Relaxed structures: LaZnAl

In LaZnAl, every Al atom was replaced by Si, Ga or Ge. Each began in the structure of LaZnAl, and the atoms and the lattice relaxed within its symmetry.

LaZnAl (P4/nmm), relaxed in revTPSS (VASP):
{"group": "P4/nmm", "origin": 2, "cell": {"a": 4.269, "c": 7.315}, "sites": [["Al", "2a", 0.25, 0.75, 0], ["La", "2c", 0.25, 0.25, 0.6638], ["Zn", "2c", 0.25, 0.25, 0.2122]]}

LaZnAl (P4/nmm), relaxed in HISS (our DFT code):
{"group": "P4/nmm", "origin": 2, "cell": {"a": 4.349, "c": 7.63}, "sites": [["Al", "2a", 0.25, 0.75, 0], ["La", "2c", 0.25, 0.25, 0.6805], ["Zn", "2c", 0.25, 0.25, 0.2089]]}

LaZnAl (P4/nmm), relaxed in HSE06 (our DFT code):
{"group": "P4/nmm", "origin": 2, "cell": {"a": 4.358, "c": 7.598}, "sites": [["Al", "2a", 0.25, 0.75, 0], ["La", "2c", 0.25, 0.25, 0.6799], ["Zn", "2c", 0.25, 0.25, 0.2113]]}

LaZnAl (P4/nmm), relaxed in optB88-vdW (SIESTA):
{"group": "P4/nmm", "origin": 2, "cell": {"a": 4.348, "c": 7.409}, "sites": [["Al", "2a", 0.25, 0.75, 0], ["La", "2c", 0.25, 0.25, 0.6673], ["Zn", "2c", 0.25, 0.25, 0.2194]]}

LaZnSi (P4/nmm), unstable to distortion according to a learned potential, relaxed in PBEsol (our DFT code):
{"group": "P4/nmm", "origin": 2, "cell": {"a": 4.318, "c": 7.084}, "sites": [["La", "2c", 0.25, 0.25, 0.6871], ["Si", "2a", 0.25, 0.75, 0], ["Zn", "2c", 0.25, 0.25, 0.2042]]}

LaZnSi (P4/nmm), unstable to distortion according to a learned potential, relaxed in revTPSS (VASP):
{"group": "P4/nmm", "origin": 2, "cell": {"a": 4.281, "c": 7.131}, "sites": [["La", "2c", 0.25, 0.25, 0.6841], ["Si", "2a", 0.25, 0.75, 0], ["Zn", "2c", 0.25, 0.25, 0.2031]]}

LaZnSi (P4/nmm), unstable to distortion according to a learned potential, relaxed in HISS (our DFT code):
{"group": "P4/nmm", "origin": 2, "cell": {"a": 4.377, "c": 7.251}, "sites": [["La", "2c", 0.25, 0.25, 0.6927], ["Si", "2a", 0.25, 0.75, 0], ["Zn", "2c", 0.25, 0.25, 0.2006]]}

LaZnSi (P4/nmm), unstable to distortion according to a learned potential, relaxed in HSE06 (our DFT code):
{"group": "P4/nmm", "origin": 2, "cell": {"a": 4.394, "c": 7.23}, "sites": [["La", "2c", 0.25, 0.25, 0.6934], ["Si", "2a", 0.25, 0.75, 0], ["Zn", "2c", 0.25, 0.25, 0.2035]]}

LaZnSi (P4/nmm), unstable to distortion according to a learned potential, relaxed in optB88-vdW (SIESTA):
{"group": "P4/nmm", "origin": 2, "cell": {"a": 4.406, "c": 7.146}, "sites": [["La", "2c", 0.25, 0.25, 0.6876], ["Si", "2a", 0.25, 0.75, 0], ["Zn", "2c", 0.25, 0.25, 0.2174]]}

LaZnGa (P4/nmm), relaxed in PBEsol (our DFT code):
{"group": "P4/nmm", "origin": 2, "cell": {"a": 4.396, "c": 7.044}, "sites": [["Ga", "2a", 0.25, 0.75, 0], ["La", "2c", 0.25, 0.25, 0.6873], ["Zn", "2c", 0.25, 0.25, 0.2134]]}

LaZnGa (P4/nmm), relaxed in revTPSS (VASP):
{"group": "P4/nmm", "origin": 2, "cell": {"a": 4.373, "c": 7.04}, "sites": [["Ga", "2a", 0.25, 0.75, 0], ["La", "2c", 0.25, 0.25, 0.685], ["Zn", "2c", 0.25, 0.25, 0.2113]]}

LaZnGa (P4/nmm), relaxed in HISS (our DFT code):
{"group": "P4/nmm", "origin": 2, "cell": {"a": 4.496, "c": 7.127}, "sites": [["Ga", "2a", 0.25, 0.75, 0], ["La", "2c", 0.25, 0.25, 0.6961], ["Zn", "2c", 0.25, 0.25, 0.2107]]}

LaZnGa (P4/nmm), relaxed in HSE06 (our DFT code):
{"group": "P4/nmm", "origin": 2, "cell": {"a": 4.51, "c": 7.109}, "sites": [["Ga", "2a", 0.25, 0.75, 0], ["La", "2c", 0.25, 0.25, 0.6955], ["Zn", "2c", 0.25, 0.25, 0.2135]]}

LaZnGa (P4/nmm), relaxed in optB88-vdW (SIESTA):
{"group": "P4/nmm", "origin": 2, "cell": {"a": 4.471, "c": 7.141}, "sites": [["Ga", "2a", 0.25, 0.75, 0], ["La", "2c", 0.25, 0.25, 0.6868], ["Zn", "2c", 0.25, 0.25, 0.2242]]}

LaZnGe (P4/nmm), relaxed in PBEsol (our DFT code):
{"group": "P4/nmm", "origin": 2, "cell": {"a": 4.447, "c": 7.024}, "sites": [["Ge", "2a", 0.25, 0.75, 0], ["La", "2c", 0.25, 0.25, 0.6909], ["Zn", "2c", 0.25, 0.25, 0.2179]]}

LaZnGe (P4/nmm), relaxed in revTPSS (VASP):
{"group": "P4/nmm", "origin": 2, "cell": {"a": 4.404, "c": 7.089}, "sites": [["Ge", "2a", 0.25, 0.75, 0], ["La", "2c", 0.25, 0.25, 0.6864], ["Zn", "2c", 0.25, 0.25, 0.2163]]}

LaZnGe (P4/nmm), relaxed in HISS (our DFT code):
{"group": "P4/nmm", "origin": 2, "cell": {"a": 4.506, "c": 7.186}, "sites": [["Ge", "2a", 0.25, 0.75, 0], ["La", "2c", 0.25, 0.25, 0.695], ["Zn", "2c", 0.25, 0.25, 0.2131]]}

LaZnGe (P4/nmm), relaxed in HSE06 (our DFT code):
{"group": "P4/nmm", "origin": 2, "cell": {"a": 4.521, "c": 7.175}, "sites": [["Ge", "2a", 0.25, 0.75, 0], ["La", "2c", 0.25, 0.25, 0.6959], ["Zn", "2c", 0.25, 0.25, 0.2168]]}

LaZnGe (P4/nmm), relaxed in optB88-vdW (SIESTA):
{"group": "P4/nmm", "origin": 2, "cell": {"a": 4.532, "c": 7.123}, "sites": [["Ge", "2a", 0.25, 0.75, 0], ["La", "2c", 0.25, 0.25, 0.6921], ["Zn", "2c", 0.25, 0.25, 0.232]]}

LaZnSi (P4/nmm), held on the lattice of LaZnAl, relaxed in r2SCAN (our DFT code):
{"group": "P4/nmm", "origin": 2, "cell": {"a": 4.36, "c": 7.408}, "sites": [["La", "2c", 0.25, 0.25, 0.6941], ["Si", "2a", 0.25, 0.75, 0], ["Zn", "2c", 0.25, 0.25, 0.1974]]}

LaZnSi (P4/nmm), held on the lattice of LaZnAl, relaxed in PBEsol (our DFT code):
{"group": "P4/nmm", "origin": 2, "cell": {"a": 4.29, "c": 7.312}, "sites": [["La", "2c", 0.25, 0.25, 0.688], ["Si", "2a", 0.25, 0.75, 0], ["Zn", "2c", 0.25, 0.25, 0.2019]]}

LaZnSi (P4/nmm), held on the lattice of LaZnAl, relaxed in revTPSS (VASP):
{"group": "P4/nmm", "origin": 2, "cell": {"a": 4.268, "c": 7.316}, "sites": [["La", "2c", 0.25, 0.25, 0.6855], ["Si", "2a", 0.25, 0.75, 0], ["Zn", "2c", 0.25, 0.25, 0.2014]]}

LaZnSi (P4/nmm), held on the lattice of LaZnAl, relaxed in HISS (our DFT code):
{"group": "P4/nmm", "origin": 2, "cell": {"a": 4.349, "c": 7.635}, "sites": [["La", "2c", 0.25, 0.25, 0.6964], ["Si", "2a", 0.25, 0.75, 0], ["Zn", "2c", 0.25, 0.25, 0.1935]]}

LaZnSi (P4/nmm), held on the lattice of LaZnAl, relaxed in HSE06 (our DFT code):
{"group": "P4/nmm", "origin": 2, "cell": {"a": 4.36, "c": 7.593}, "sites": [["La", "2c", 0.25, 0.25, 0.6958], ["Si", "2a", 0.25, 0.75, 0], ["Zn", "2c", 0.25, 0.25, 0.1977]]}

LaZnSi (P4/nmm), held on the lattice of LaZnAl, relaxed in optB88-vdW (SIESTA):
{"group": "P4/nmm", "origin": 2, "cell": {"a": 4.348, "c": 7.408}, "sites": [["La", "2c", 0.25, 0.25, 0.6844], ["Si", "2a", 0.25, 0.75, 0], ["Zn", "2c", 0.25, 0.25, 0.2165]]}
